Relaxed structures: KTaO3

In KTaO3, one Ta atom in 8 was replaced by Co, Zn or Se. All runs used one cell of 40 atoms, in which the atoms and the lattice relaxed.

KTaO3 (Pm-3m), relaxed in LDA+U (VASP):
{"group": "Pm-3m", "cell": {"a": 3.962}, "sites": [["K", "1a", 0, 0, 0], ["O", "3c", 0, 0.5, 0.5], ["Ta", "1b", 0.5, 0.5, 0.5]]}

KTaO3 (Pm-3m), relaxed in PBEsol0 (our DFT code):
{"group": "Pm-3m", "cell": {"a": 3.959}, "sites": [["K", "1a", 0, 0, 0], ["O", "3c", 0, 0.5, 0.5], ["Ta", "1b", 0.5, 0.5, 0.5]]}

Co substituting for Ta in KTaO3 (Pm-3m), 1 in 8, spin-polarized, relaxed in r2SCAN (our DFT code):
{"group": "P4mm", "cell": {"a": 7.947, "c": 7.98}, "sites": [["Co", "1b", 0.5, 0.5, 0.7419], ["K", "4d", 0.2503, 0.2503, 0.994], ["K", "4d", 0.2538, 0.2538, 0.5031], ["O", "1a", 0, 0, 0.0011], ["O", "1a", 0, 0, 0.5013], ["O", "1b", 0.5, 0.5, 0.5332], ["O", "1b", 0.5, 0.5, 0.989], ["O", "2c", 0, 0.5, 0.004], ["O", "2c", 0, 0.5, 0.4997], ["O", "4e", 0, 0.2493, 0.7512], ["O", "4e", 0, 0.2503, 0.2516], ["O", "4f", 0.2474, 0.5, 0.7526], ["O", "4f", 0.2538, 0.5, 0.253], ["Ta", "1a", 0, 0, 0.2461], ["Ta", "1a", 0, 0, 0.7451], ["Ta", "1b", 0.5, 0.5, 0.2202], ["Ta", "2c", 0, 0.5, 0.2513], ["Ta", "2c", 0, 0.5, 0.7508]]}

Co substituting for Ta in KTaO3 (Pm-3m), 1 in 8, spin-polarized, relaxed in PBEsol (our DFT code) (doubtful):
{"group": "P4mm", "cell": {"a": 7.915, "c": 7.969}, "sites": [["Co", "1b", 0.5, 0.5, 0.7417], ["K", "4d", 0.2501, 0.2501, 0.9924], ["K", "4d", 0.2533, 0.2533, 0.504], ["O", "1a", 0, 0, 0.0013], ["O", "1a", 0, 0, 0.5009], ["O", "1b", 0.5, 0.5, 0.5313], ["O", "1b", 0.5, 0.5, 0.9888], ["O", "2c", 0, 0.5, 0.0038], ["O", "2c", 0, 0.5, 0.5006], ["O", "4e", 0, 0.2495, 0.7515], ["O", "4e", 0, 0.2505, 0.2519], ["O", "4f", 0.2511, 0.5, 0.7533], ["O", "4f", 0.2537, 0.5, 0.2539], ["Ta", "1a", 0, 0, 0.2467], ["Ta", "1a", 0, 0, 0.7457], ["Ta", "1b", 0.5, 0.5, 0.2204], ["Ta", "2c", 0, 0.5, 0.25], ["Ta", "2c", 0, 0.5, 0.7492]]}

Zn substituting for Ta in KTaO3 (Pm-3m), 1 in 8, spin-polarized, relaxed in r2SCAN (our DFT code):
{"group": "Pm-3m", "cell": {"a": 7.998}, "sites": [["K", "8g", 0.2458, 0.2458, 0.2458], ["O", "6e", 0, 0, 0.258], ["O", "6f", 0.2499, 0.5, 0.5], ["O", "12h", 0, 0.2514, 0.5], ["Ta", "1b", 0.5, 0.5, 0.5], ["Ta", "3c", 0, 0.5, 0.5], ["Ta", "3d", 0, 0, 0.5], ["Zn", "1a", 0, 0, 0]]}

Zn substituting for Ta in KTaO3 (Pm-3m), 1 in 8, spin-polarized, relaxed in PBEsol (our DFT code):
{"group": "Pm-3m", "cell": {"a": 7.988}, "sites": [["K", "8g", 0.2451, 0.2451, 0.2451], ["O", "6e", 0, 0, 0.2579], ["O", "6f", 0.2501, 0.5, 0.5], ["O", "12h", 0, 0.2515, 0.5], ["Ta", "1b", 0.5, 0.5, 0.5], ["Ta", "3c", 0, 0.5, 0.5], ["Ta", "3d", 0, 0, 0.5], ["Zn", "1a", 0, 0, 0]]}

Zn substituting for Ta in KTaO3 (Pm-3m), 1 in 8, spin-polarized, relaxed in LDA+U (VASP):
{"group": "Pm-3m", "cell": {"a": 7.918}, "sites": [["K", "8g", 0.2447, 0.2447, 0.2447], ["O", "6e", 0, 0, 0.2542], ["O", "6f", 0.2499, 0.5, 0.5], ["O", "12h", 0, 0.251, 0.5], ["Ta", "1b", 0.5, 0.5, 0.5], ["Ta", "3c", 0, 0.5, 0.5], ["Ta", "3d", 0, 0, 0.5], ["Zn", "1a", 0, 0, 0]]}
